Relaxed structures: CuIn3

In CuIn3, every In atom was replaced by Al, Ag or Sn. Each began in the structure of CuIn3, and the atoms and the lattice relaxed within its symmetry.

CuIn3 (Pm-3m), unstable to distortion according to a learned potential, relaxed in LDA (VASP):
{"group": "Pm-3m", "cell": {"a": 4.337}, "sites": [["Cu", "1a", 0, 0, 0], ["In", "3c", 0, 0.5, 0.5]]}

CuSn3 (Pm-3m), unstable to distortion according to a learned potential, relaxed in r2SCAN (VASP):
{"group": "Pm-3m", "cell": {"a": 4.533}, "sites": [["Cu", "1a", 0, 0, 0], ["Sn", "3c", 0, 0.5, 0.5]]}

CuSn3 (Pm-3m), held on the lattice of CuIn3, relaxed in r2SCAN (VASP):
{"group": "Pm-3m", "cell": {"a": 4.428}, "sites": [["Cu", "1a", 0, 0, 0], ["Sn", "3c", 0, 0.5, 0.5]]}

CuSn3 (Pm-3m), held on the lattice of CuIn3, relaxed in PBEsol (GPAW):
{"group": "Pm-3m", "cell": {"a": 4.379}, "sites": [["Cu", "1a", 0, 0, 0], ["Sn", "3c", 0, 0.5, 0.5]]}
